Computed properties of C9Si7 (P3m1)

This crystal was derived from Ge9Si7 (P3m1; itself made from Ge by substitution) by replacing Ge by C.

The geometry is from r2SCAN (VASP, 520 eV cutoff) under symmetry constraints. Values from PBEsol (VASP) follow a separate relaxation.

Computing times, on virtual CPUs of a shared AMD EPYC server
Method | k-points | One run
r2SCAN (VASP) | 12×12×2 | not given
r2SCAN (GPAW) | 12×12×2 | 72 s on 8 CPUs
PBEsol (VASP) | 12×12×2 | not given
OFR2 (VASP) | 12×12×2 | not given
LAK (VASP) | 12×12×2 | not given
HSE06 (VASP) | 12×12×2 | not given
One run is the wall time to compute the 16-atom cell from scratch, at fixed geometry with those k-points, plus any analysis of its bands, orbitals and charges, which differs between methods. HSE06 (VASP) takes its exact exchange from every second k-point along each axis.

An atom moved by 1.5 Å as the cell relaxed, so its bonds may not be those that it was built with. The cell's proportions changed by 32% as it relaxed. A machine-learned potential finds that this structure, once disturbed, distorts and gains at least 47 meV per atom. The formation energy's elemental references include diamond-cubic C. The density of states is a broadened average over interpolated bands, and can be 20% or more from the value at the Fermi level itself.

data_C9Si7
_symmetry_space_group_name_H-M 'P3m1'
_symmetry_Int_Tables_number 156
_cell_length_a 2.784
_cell_length_b 2.784
_cell_length_c 24.431
_cell_angle_alpha 90
_cell_angle_beta 90
_cell_angle_gamma 120
loop_
_atom_site_label
_atom_site_fract_x
_atom_site_fract_y
_atom_site_fract_z
Si1 0 0 0.7371
Si2 0 0 0.5254
Si3 0.3333 0.6667 0.6314
Si4 0 0 0.3286
Si5 0 0 0.2315
Si6 0 0 0.9995
Si7 0.3333 0.6667 0.105
C1 0 0 0.8149
C2 0 0 0.9217
C3 0.6667 0.3333 0.8361
C4 0.3333 0.6667 0.7078
C5 0.6667 0.3333 0.9005
C6 0 0 0.446
C7 0.6667 0.3333 0.3613
C8 0.3333 0.6667 0.0287
C9 0.6667 0.3333 0.4245

At 0 K, the machine-learned potential SevenNet-l3i5 finds a vibration that is very soft or unstable. In r2SCAN it is unstable against its elements.

Method | Formation energy (eV/atom) | Volume per atom (Å³) | Density of states within 0.4 eV of E_F (states/eV per atom)
r2SCAN | 0.502 | 10.25 | 0.15
PBEsol | 0.456 | 9.96 | 0.18

It has no band gap in r2SCAN, and the states at the Fermi level are mainly Si p and Si s. It has none in HSE06 either. The tight-binding model GFN1-xTB disagrees on the volume per atom, giving 10.98 Å³.